Relaxed structures: MoS2

A uniaxial stress strained MoS2 along [11-20]. Positive strain is tensile. The atoms and the rest of the lattice relaxed, so that the only stress is the imposed one.

MoS2 (R3m), +0.8% uniaxial strain along [11-20], relaxed in PBE+D3(BJ) (GPAW):
{"group": "Cm", "cell": {"a": 5.449, "b": 3.177, "c": 6.248, "beta": 107.04}, "sites": [["Mo", "2a", 0.0002, 0, 0.0019], ["S", "2a", 0.2465, 0, 0.7408], ["S", "2a", 0.422, 0, 0.2633]]}

MoS2 (R3m), +0.8% uniaxial strain along [11-20], relaxed in r2SCAN+rVV10 (VASP):
{"group": "Cm", "cell": {"a": 5.49, "b": 3.201, "c": 6.443, "beta": 106.65}, "sites": [["Mo", "2a", 0.4997, 0.5, 0.998], ["S", "2a", 0.0813, 0.5, 0.7467], ["S", "2a", 0.2503, 0.5, 0.2492]]}

MoS2 (R3m), +0.8% uniaxial strain along [11-20], relaxed in LDA (CP2K):
{"group": "Cm", "cell": {"a": 5.42, "b": 3.161, "c": 6.192, "beta": 107.11}, "sites": [["Mo", "2a", 0.4998, 0.5, 0.9981], ["S", "2a", 0.0777, 0.5, 0.7359], ["S", "2a", 0.2538, 0.5, 0.2599]]}

MoS2 (R3m), +1.6% uniaxial strain along [11-20], relaxed in PBE+D3(BJ) (GPAW):
{"group": "Cm", "cell": {"a": 5.438, "b": 3.202, "c": 6.241, "beta": 107.16}, "sites": [["Mo", "2a", 0.4998, 0.5, 0.0019], ["S", "2a", 0.246, 0, 0.7409], ["S", "2a", 0.4229, 0, 0.2632]]}

MoS2 (R3m), +1.6% uniaxial strain along [11-20], relaxed in r2SCAN+rVV10 (VASP):
{"group": "Cm", "cell": {"a": 5.478, "b": 3.227, "c": 6.436, "beta": 106.77}, "sites": [["Mo", "2a", 0.0001, 0, 0.998], ["S", "2a", 0.0805, 0.5, 0.7467], ["S", "2a", 0.2508, 0.5, 0.2491]]}

MoS2 (R3m), +1.6% uniaxial strain along [11-20], relaxed in LDA (CP2K):
{"group": "Cm", "cell": {"a": 5.409, "b": 3.186, "c": 6.184, "beta": 107.24}, "sites": [["Mo", "2a", 0.0002, 0, 0.9981], ["S", "2a", 0.0768, 0.5, 0.7359], ["S", "2a", 0.2543, 0.5, 0.2599]]}

MoS2 (R3m), +2.4% uniaxial strain along [11-20], relaxed in r2SCAN+rVV10 (VASP):
{"group": "Cm", "cell": {"a": 5.466, "b": 3.252, "c": 6.43, "beta": 106.92}, "sites": [["Mo", "2a", 0.0005, 0, 0.998], ["S", "2a", 0.0795, 0.5, 0.7468], ["S", "2a", 0.2514, 0.5, 0.2491]]}

MoS2 (R3m), +2.4% uniaxial strain along [11-20], relaxed in LDA (CP2K):
{"group": "Cm", "cell": {"a": 5.397, "b": 3.211, "c": 6.177, "beta": 107.38}, "sites": [["Mo", "2a", 0.0006, 0, 0.9981], ["S", "2a", 0.0758, 0.5, 0.736], ["S", "2a", 0.2548, 0.5, 0.2599]]}

MoS2 (R3m), +2.4% uniaxial strain along [11-20], other dimensions held, relaxed in PBE+D3(BJ) (GPAW):
{"group": "Cm", "cell": {"a": 5.459, "b": 3.228, "c": 6.254, "beta": 106.92}, "sites": [["Mo", "2a", 0.4997, 0.5, 0.002], ["S", "2a", 0.2479, 0, 0.7427], ["S", "2a", 0.4211, 0, 0.2615]]}

MoS2 (R3m), +2.4% uniaxial strain along [11-20], other dimensions held, relaxed in r2SCAN+rVV10 (VASP):
{"group": "Cm", "cell": {"a": 5.501, "b": 3.252, "c": 6.451, "beta": 106.51}, "sites": [["Mo", "2a", 0.4998, 0.5, 0.002], ["S", "2a", 0.2512, 0, 0.7527], ["S", "2a", 0.4176, 0, 0.2515]]}

MoS2 (R3m), +2.4% uniaxial strain along [11-20], other dimensions held, relaxed in LDA (CP2K):
{"group": "Cm", "cell": {"a": 5.432, "b": 3.211, "c": 6.2, "beta": 106.98}, "sites": [["Mo", "2a", 0.4997, 0.5, 0.0019], ["S", "2a", 0.2477, 0, 0.7421], ["S", "2a", 0.4213, 0, 0.2621]]}
